Computed properties of TiMoB3 (Cmcm)

The starting structure is that of V2B3 (Cmcm), with V replaced by equal parts of Ti and Mo in one ordered arrangement.

How was it computed?
PBEsol: plane-wave DFT (VASP), gave the structure
SevenNet-0: machine-learned potential, relaxed for itself

Computing times, on virtual CPUs of a shared server
Method | k-points | One run
PBEsol (VASP) | 11×10×10 | not given
rSCAN (Quantum ESPRESSO) | 11×10×10 | 6.1 min on 8 CPUs
SevenNet-0 | n/a | under 1 s on 1 CPU
One run is the wall time to compute the 10-atom cell from scratch, at fixed geometry with those k-points, plus any analysis of its bands, orbitals and charges, which differs between methods.

The density of states is a broadened average over interpolated bands, and can be 20% or more from the value at the Fermi level itself.

Where are the atoms?
Orthorhombic, Cmcm (No. 63), with a = 3.186 Å, b = 18.962 Å, c = 3.046 Å
B 4c (0, 0.1675, 3/4), 4c (0, 0.1183, 1/4), 4c (0, 0.0236, 1/4)
Ti 4c (0, 0.7031, 1/4)
Mo 4c (0, 0.4292, 1/4)

What does the calculation predict?
Formation energy (eV/atom): PBEsol gives −0.670, SevenNet-0 gives −0.746
Volume per atom (Å³): PBEsol gives 9.20, SevenNet-0 gives 9.46
Bulk modulus (GPa): SevenNet-0 gives 273
Density of states at E_F (states/eV per atom): PBEsol gives 0.40

It has no band gap in PBEsol, and the states at the Fermi level are mainly Mo d and Ti d.

What is known of its stability?
At 0 K, SevenNet-0 finds no imaginary vibration in a supercell of 40 atoms.